Relaxed structures: TaWN2

In TaWN2, every W atom was replaced by V, Nb or Mo. Each began in the structure of TaWN2, and the atoms and the lattice relaxed within its symmetry.

TaWN2 (P-6), relaxed in r2SCAN (our DFT code):
{"group": "P-6", "cell": {"a": 5.173, "c": 5.782}, "sites": [["N", "6l", 0.0539, 0.3343, 0.2479], ["Ta", "1a", 0, 0, 0], ["Ta", "1b", 0, 0, 0.5], ["Ta", "1d", "1/3", "2/3", 0.5], ["W", "1c", "1/3", "2/3", 0], ["W", "2i", "2/3", "1/3", 0.2186]]}

TaWN2 (P-6), relaxed in LDA (VASP):
{"group": "P-6", "cell": {"a": 5.131, "c": 5.739}, "sites": [["N", "6l", 0.0559, 0.3347, 0.2479], ["Ta", "1a", 0, 0, 0], ["Ta", "1b", 0, 0, 0.5], ["Ta", "1d", "1/3", "2/3", 0.5], ["W", "1c", "1/3", "2/3", 0], ["W", "2i", "2/3", "1/3", 0.2207]]}

TaWN2 (P-6), relaxed in r2SCAN+SOC (our DFT code):
{"group": "P-6", "cell": {"a": 5.171, "c": 5.784}, "sites": [["N", "6l", 0.0539, 0.3342, 0.248], ["Ta", "1a", 0, 0, 0], ["Ta", "1b", 0, 0, 0.5], ["Ta", "1d", "1/3", "2/3", 0.5], ["W", "1c", "1/3", "2/3", 0], ["W", "2i", "2/3", "1/3", 0.2201]]}

TaWN2 (P-6), relaxed in MS0 (VASP):
{"group": "P-6", "cell": {"a": 5.167, "c": 5.772}, "sites": [["N", "6l", 0.0547, 0.3341, 0.2482], ["Ta", "1a", 0, 0, 0], ["Ta", "1b", 0, 0, 0.5], ["Ta", "1d", "1/3", "2/3", 0.5], ["W", "1c", "1/3", "2/3", 0], ["W", "2i", "2/3", "1/3", 0.2199]]}

TaVN2 (P-6), relaxed in LDA (VASP):
{"group": "P-6", "cell": {"a": 5.012, "c": 5.6}, "sites": [["N", "6l", 0.0463, 0.3382, 0.245], ["Ta", "1a", 0, 0, 0], ["Ta", "1b", 0, 0, 0.5], ["Ta", "1d", "1/3", "2/3", 0.5], ["V", "1c", "1/3", "2/3", 0], ["V", "2i", "2/3", "1/3", 0.2493]]}

TaVN2 (P-6), relaxed in r2SCAN+SOC (our DFT code):
{"group": "P-6", "cell": {"a": 5.06, "c": 5.654}, "sites": [["N", "6l", 0.045, 0.3363, 0.2467], ["Ta", "1a", 0, 0, 0], ["Ta", "1b", 0, 0, 0.5], ["Ta", "1d", "1/3", "2/3", 0.5], ["V", "1c", "1/3", "2/3", 0], ["V", "2i", "2/3", "1/3", 0.2575]]}

TaVN2 (P-6), relaxed in MS0 (VASP):
{"group": "P-6", "cell": {"a": 5.07, "c": 5.645}, "sites": [["N", "6l", 0.0457, 0.3358, 0.2473], ["Ta", "1a", 0, 0, 0], ["Ta", "1b", 0, 0, 0.5], ["Ta", "1d", "1/3", "2/3", 0.5], ["V", "1c", "1/3", "2/3", 0], ["V", "2i", "2/3", "1/3", 0.2633]]}

TaNbN2 (P-6), relaxed in r2SCAN (our DFT code):
{"group": "P-6", "cell": {"a": 5.214, "c": 5.809}, "sites": [["N", "6l", 0.0596, 0.3315, 0.2516], ["Nb", "1c", "1/3", "2/3", 0], ["Nb", "2i", "2/3", "1/3", 0.2518], ["Ta", "1a", 0, 0, 0], ["Ta", "1b", 0, 0, 0.5], ["Ta", "1d", "1/3", "2/3", 0.5]]}

TaNbN2 (P-6), relaxed in LDA (VASP):
{"group": "P-6", "cell": {"a": 5.164, "c": 5.752}, "sites": [["N", "6l", 0.0601, 0.3322, 0.2509], ["Nb", "1c", "1/3", "2/3", 0], ["Nb", "2i", "2/3", "1/3", 0.251], ["Ta", "1a", 0, 0, 0], ["Ta", "1b", 0, 0, 0.5], ["Ta", "1d", "1/3", "2/3", 0.5]]}

TaNbN2 (P-6), relaxed in r2SCAN+SOC (our DFT code):
{"group": "P-6", "cell": {"a": 5.213, "c": 5.807}, "sites": [["N", "6l", 0.0596, 0.3315, 0.2516], ["Nb", "1c", "1/3", "2/3", 0], ["Nb", "2i", "2/3", "1/3", 0.2519], ["Ta", "1a", 0, 0, 0], ["Ta", "1b", 0, 0, 0.5], ["Ta", "1d", "1/3", "2/3", 0.5]]}

TaNbN2 (P-6), relaxed in MS0 (VASP):
{"group": "P-6", "cell": {"a": 5.203, "c": 5.8}, "sites": [["N", "6l", 0.0586, 0.3316, 0.2514], ["Nb", "1c", "1/3", "2/3", 0], ["Nb", "2i", "2/3", "1/3", 0.2516], ["Ta", "1a", 0, 0, 0], ["Ta", "1b", 0, 0, 0.5], ["Ta", "1d", "1/3", "2/3", 0.5]]}

TaMoN2 (P-6), relaxed in r2SCAN (our DFT code):
{"group": "P-6", "cell": {"a": 5.178, "c": 5.747}, "sites": [["Mo", "1c", "1/3", "2/3", 0], ["Mo", "2i", "2/3", "1/3", 0.2194], ["N", "6l", 0.0548, 0.3322, 0.2482], ["Ta", "1a", 0, 0, 0], ["Ta", "1b", 0, 0, 0.5], ["Ta", "1d", "1/3", "2/3", 0.5]]}

TaMoN2 (P-6), relaxed in LDA (VASP):
{"group": "P-6", "cell": {"a": 5.125, "c": 5.706}, "sites": [["Mo", "1c", "1/3", "2/3", 0], ["Mo", "2i", "2/3", "1/3", 0.2208], ["N", "6l", 0.0557, 0.3335, 0.2476], ["Ta", "1a", 0, 0, 0], ["Ta", "1b", 0, 0, 0.5], ["Ta", "1d", "1/3", "2/3", 0.5]]}

TaMoN2 (P-6), relaxed in r2SCAN+SOC (our DFT code):
{"group": "P-6", "cell": {"a": 5.178, "c": 5.745}, "sites": [["Mo", "1c", "1/3", "2/3", 0], ["Mo", "2i", "2/3", "1/3", 0.2195], ["N", "6l", 0.0548, 0.3322, 0.2483], ["Ta", "1a", 0, 0, 0], ["Ta", "1b", 0, 0, 0.5], ["Ta", "1d", "1/3", "2/3", 0.5]]}

TaMoN2 (P-6), relaxed in MS0 (VASP):
{"group": "P-6", "cell": {"a": 5.17, "c": 5.743}, "sites": [["Mo", "1c", "1/3", "2/3", 0], ["Mo", "2i", "2/3", "1/3", 0.2217], ["N", "6l", 0.0548, 0.3321, 0.2486], ["Ta", "1a", 0, 0, 0], ["Ta", "1b", 0, 0, 0.5], ["Ta", "1d", "1/3", "2/3", 0.5]]}

TaNbN2 (P-6), held on the lattice of TaWN2, relaxed in r2SCAN (our DFT code):
{"group": "P-6", "cell": {"a": 5.173, "c": 5.784}, "sites": [["N", "6l", 0.0605, 0.3317, 0.2514], ["Nb", "1c", "1/3", "2/3", 0], ["Nb", "2i", "2/3", "1/3", 0.2516], ["Ta", "1a", 0, 0, 0], ["Ta", "1b", 0, 0, 0.5], ["Ta", "1d", "1/3", "2/3", 0.5]]}

TaNbN2 (P-6), held on the lattice of TaWN2, relaxed in PBEsol (our DFT code):
{"group": "P-6", "cell": {"a": 5.145, "c": 5.766}, "sites": [["N", "6l", 0.0612, 0.3321, 0.251], ["Nb", "1c", "1/3", "2/3", 0], ["Nb", "2i", "2/3", "1/3", 0.2511], ["Ta", "1a", 0, 0, 0], ["Ta", "1b", 0, 0, 0.5], ["Ta", "1d", "1/3", "2/3", 0.5]]}

TaNbN2 (P-6), held on the lattice of TaWN2, relaxed in LDA (VASP):
{"group": "P-6", "cell": {"a": 5.13, "c": 5.741}, "sites": [["N", "6l", 0.0609, 0.3324, 0.2508], ["Nb", "1c", "1/3", "2/3", 0], ["Nb", "2i", "2/3", "1/3", 0.251], ["Ta", "1a", 0, 0, 0], ["Ta", "1b", 0, 0, 0.5], ["Ta", "1d", "1/3", "2/3", 0.5]]}

TaNbN2 (P-6), held on the lattice of TaWN2, relaxed in r2SCAN+SOC (our DFT code):
{"group": "P-6", "cell": {"a": 5.171, "c": 5.783}, "sites": [["N", "6l", 0.0606, 0.3316, 0.2515], ["Nb", "1c", "1/3", "2/3", 0], ["Nb", "2i", "2/3", "1/3", 0.2517], ["Ta", "1a", 0, 0, 0], ["Ta", "1b", 0, 0, 0.5], ["Ta", "1d", "1/3", "2/3", 0.5]]}

TaNbN2 (P-6), held on the lattice of TaWN2, relaxed in MS0 (VASP):
{"group": "P-6", "cell": {"a": 5.167, "c": 5.772}, "sites": [["N", "6l", 0.0595, 0.3318, 0.2512], ["Nb", "1c", "1/3", "2/3", 0], ["Nb", "2i", "2/3", "1/3", 0.2514], ["Ta", "1a", 0, 0, 0], ["Ta", "1b", 0, 0, 0.5], ["Ta", "1d", "1/3", "2/3", 0.5]]}
